Crystal record: CdSnGe2O6 (C2/c)

The starting structure is that of SnZnGe2O6 (C2/c), with Zn replaced by Cd.

We optimised the atoms and lattice with plane-wave PBEsol in our DFT code, keeping the symmetry. We then ran the hybrid HSE06 (VASP) on the result. For comparison we relaxed it with the machine-learned potential MACE-MPA-0.

Computing times, on virtual CPUs of a shared AMD EPYC server
Method | k-points | One run
PBEsol (our DFT code) | 3×3×4 | 40 s on 1 CPU
r2SCAN (VASP) | 3×3×4 | not given
HISS (our DFT code) | 2×2×3 | 96 s on 1 CPU
HSE06 (VASP) | 2×2×3 | not given
MACE-MPA-0 | n/a | under 1 s on 1 CPU
One run is the wall time to compute the 20-atom cell from scratch, at fixed geometry with those k-points, plus any analysis of its bands, orbitals and charges, which differs between methods. Semilocal runs correct the energies, forces and stresses of HISS (our DFT code) and HSE06 (VASP) for a coarse k-mesh, and a single run's time leaves them out.

The HSE06 k-mesh is coarse, which can put its gap about 0.05 eV off.

Property | Method and value
Band gap (eV) | PBEsol gives 1.28, HSE06 gives 2.11
Formation energy (eV/atom) | PBEsol gives −1.456, MACE-MPA-0 gives −1.580
Volume per atom (Å³) | PBEsol gives 14.01, MACE-MPA-0 gives 14.79
Bulk modulus (GPa) | MACE-MPA-0 gives 57

In PBEsol the gap is indirect; the valence edge is mainly Sn s and O p.

At 0 K, PBEsol finds almost no stiffness against one strain.

The crystal is monoclinic (C2/c). Its primitive cell in extended XYZ format, in Å:
20
Lattice="5.3007 -5.0068 0.3771 5.3007 5.0068 0.3771 -1.4161 0 5.1794" pbc="T T T"
O 6.128 0.453 3.511
O 2.349 0.453 5.012
O 3.057 -0.453 2.423
O 6.836 -0.453 0.921
O 6.229 2.235 1.133
O 3.664 2.235 2.211
O 2.956 -2.235 4.8
O 5.521 -2.235 3.723
O 2.645 3.572 4.716
O 5.832 3.572 3.807
O 6.54 -3.572 1.217
O 3.353 -3.572 2.127
Ge 6.349 -0.984 4.624
Ge 2.129 -0.984 3.899
Ge 2.837 0.984 1.309
Ge 7.057 0.984 2.035
Cd 4.239 1.87 4.262
Cd 4.947 -1.87 1.672
Sn 4.239 -3.893 4.262
Sn 4.947 3.893 1.672